Relaxed structures: MoSi2

The amount of P in MoSi2 was varied, by putting it in place of one Si atom in cells of 27 and 9 atoms. In each cell the atoms and the lattice relaxed.

P substituting for Si in MoSi2 (P6222), 5.56% P, relaxed in r2SCAN (VASP):
27
Lattice="-0.0062 7.9401 0.0188 6.8856 -3.9754 0 -4.5973 -0.0119 -6.5954" pbc="T T T"
Mo 1.141 -1.998 -5.501
Si -1.127 -0.655 -5.491
Si 1.127 0.633 -5.482
Si -3.473 0.654 -5.469
Mo -1.151 1.969 -5.481
Si -3.441 3.304 -5.477
Si 1.155 3.304 -5.48
Si -1.187 4.603 -5.489
Mo -3.459 5.955 -5.52
Si -0.017 -1.312 -3.323
Si 4.585 -1.302 -3.284
Mo 2.278 -0.01 -3.252
Si -0.005 1.295 -3.293
Si 2.294 2.655 -3.291
Mo -0.002 3.96 -3.292
Mo 4.58 3.958 -3.272
Si -2.303 5.276 -3.296
Si 2.284 5.251 -3.281
Si 5.733 -3.314 -1.098
Mo 3.437 -1.988 -1.098
P 1.12 -0.65 -1.098
Si 5.716 -0.653 -1.091
Si 3.493 0.66 -1.087
Mo 1.146 1.961 -1.087
Mo 5.752 1.986 -1.09
Si 3.414 3.312 -1.086
Si 1.166 4.58 -1.091

P substituting for Si in MoSi2 (P6222), 5.56% P, relaxed in PBEsol (VASP):
27
Lattice="-0.0054 7.9205 0.0192 6.8675 -3.9649 0 -4.5856 -0.0127 -6.5852" pbc="T T T"
Mo 1.137 -1.995 -5.494
Si -1.128 -0.657 -5.482
Si -3.461 0.649 -5.464
Si 1.125 0.632 -5.474
Mo -1.148 1.965 -5.473
Si -3.433 3.294 -5.469
Si 1.15 3.295 -5.472
Si -1.181 4.593 -5.48
Mo -3.449 5.939 -5.509
Si -0.014 -1.31 -3.314
Si 4.572 -1.301 -3.279
Mo 2.273 -0.01 -3.25
Si -0.005 1.294 -3.287
Si 2.289 2.648 -3.285
Mo -0.002 3.949 -3.286
Mo 4.57 3.95 -3.265
Si 2.278 5.243 -3.277
Si -2.296 5.264 -3.29
Si 5.721 -3.306 -1.096
Mo 3.42 -1.978 -1.096
P 1.125 -0.653 -1.096
Si 5.701 -0.653 -1.09
Si 3.477 0.659 -1.084
Mo 1.145 1.953 -1.086
Mo 5.74 1.982 -1.088
Si 3.407 3.304 -1.084
Si 1.159 4.575 -1.09

P substituting for Si in MoSi2 (P6222), 16.7% P, relaxed in r2SCAN (VASP):
9
Lattice="4.5924 -0.008 0.0229 -2.3031 3.9731 0.0229 0.0326 0.0565 6.6066" pbc="T T T"
Si 1.123 0.659 1.139
Mo -1.147 1.998 1.059
Si 1.164 3.324 1.156
Si 0.014 1.333 3.294
Si 2.302 2.7 3.311
Mo 0.007 3.997 3.391
Si 3.514 0.677 5.528
Mo 1.194 2.017 5.528
P -1.171 3.383 5.528

P substituting for Si in MoSi2 (P6222), 16.7% P, relaxed in PBEsol (VASP):
9
Lattice="4.5783 -0.0062 0.0218 -2.2946 3.9618 0.0218 0.031 0.0537 6.5928" pbc="T T T"
Si 1.123 0.656 1.131
Mo -1.144 1.992 1.062
Si 1.159 3.315 1.15
Si 0.013 1.33 3.289
Si 2.298 2.691 3.308
Mo 2.302 0.024 3.355
Si 3.498 0.677 5.516
Mo 1.184 2.013 5.516
P -1.158 3.365 5.516
